Orthorhombic CePtIn2 from first principles

This crystal was built from CePdIn2 (Cmcm) by replacing Pd by Pt.

The geometry is from PBEsol (GPAW, 550 eV cutoff) under symmetry constraints. Single-point runs followed with optPBE-vdW (VASP).

Computing times, on virtual CPUs of a shared Intel Xeon server
Method | k-points | One run
PBEsol (GPAW) | 10×10×6 | 11 min on 8 CPUs
optPBE-vdW (VASP) | 10×10×6 | not given
r2SCAN (VASP) | 10×10×6 | not given
One run is the wall time to compute the 8-atom cell from scratch, at fixed geometry with those k-points, plus any analysis of its bands, orbitals and charges, which differs between methods.

optPBE-vdW is a nonlocal van der Waals functional whose exchange was fitted to molecular dimers. The density of states is a broadened average over interpolated bands, and can be 20% or more from the value at the Fermi level itself. The spins were started parallel, and another order may lie lower. A review of the runs doubts the density of states, as the average over energy may be far from the value at the Fermi level itself, and can even change the other way.

The crystal is orthorhombic, Cmcm (No. 63), with a = 4.577 Å, b = 10.496 Å, c = 7.310 Å. Its sites are Pt 4c (0, 0.2029, 1/4); In 8f (0, 0.6345, 0.049); Ce 4c (0, 0.0826, 3/4).

Property | PBEsol | optPBE-vdW
Formation energy (eV/atom) | −0.674 | n/a
Spin moment per atom (μB) | 0.12 | 0.16
Volume per atom (Å³) | 21.95 | n/a
Density of states at E_F (states/eV per atom) | 2.81 | 2.25

It has no band gap in PBEsol, and the states at the Fermi level are mainly Ce f. In VASP, PBEsol gives a density of states at E_F of 2.55 states/eV per atom. r2SCAN-L in the program VASP has no result, as it failed a test of convergence. The machine-learned potential SevenNet-l3i5 has no result, as it relaxes the crystal to another structure.